Computed properties of In4BN2As3 (R3m)

This crystal was modelled from In4BP2As3 (R3m; itself made from InAs by substitution) by replacing P by N.

Method
Structure relaxed by r2SCAN in the program VASP. Relaxed separately: PBEsol (VASP) and the machine-learned potential PET-OMAD-S.

Computing times, on virtual CPUs of a shared Intel Xeon server
Method | k-points | One run
r2SCAN (VASP) | 8×8×8 | 3.1 min on 8 CPUs
PBEsol (VASP) | 8×8×8 | 2.7 min on 4 CPUs
SCAN+rVV10 (VASP) | 8×8×8 | 12 min on 4 CPUs
PET-OMAD-S | n/a | under 1 s on 1 CPU
One run is the wall time to compute the 10-atom cell from scratch, at fixed geometry with those k-points, plus any analysis of its bands, orbitals and charges, which differs between methods.

The density of states is a broadened average over interpolated bands, and can be 20% or more from the value at the Fermi level itself.

Structure
The crystal is trigonal, R3m (No. 160, hexagonal axes), with a = 3.802 Å, c = 48.179 Å. Its sites are B 3a (0, 0, 0.0385); N 3a (0, 0, 0.0075), 3a (0, 0, 0.2024); As 3a (0, 0, 0.6065), 3a (0, 0, 0.8016), 3a (0, 0, 0.3876); In 3a (0, 0, 0.6606), 3a (0, 0, 0.2471), 3a (0, 0, 0.8565), 3a (0, 0, 0.4417).

Properties
Formation energy (eV/atom): r2SCAN gives −0.012, PBEsol gives 0.094, PET-OMAD-S gives 0.095
Volume per atom (Å³): r2SCAN gives 20.11, PBEsol gives 19.81, PET-OMAD-S gives 19.81
Bulk modulus (GPa): PET-OMAD-S gives 78
Density of states at E_F (states/eV per atom): r2SCAN gives 0.14, PBEsol gives 0.17

It has no band gap in r2SCAN.

Stability
At 0 K, PET-OMAD-S finds no imaginary vibration in a supercell of 40 atoms.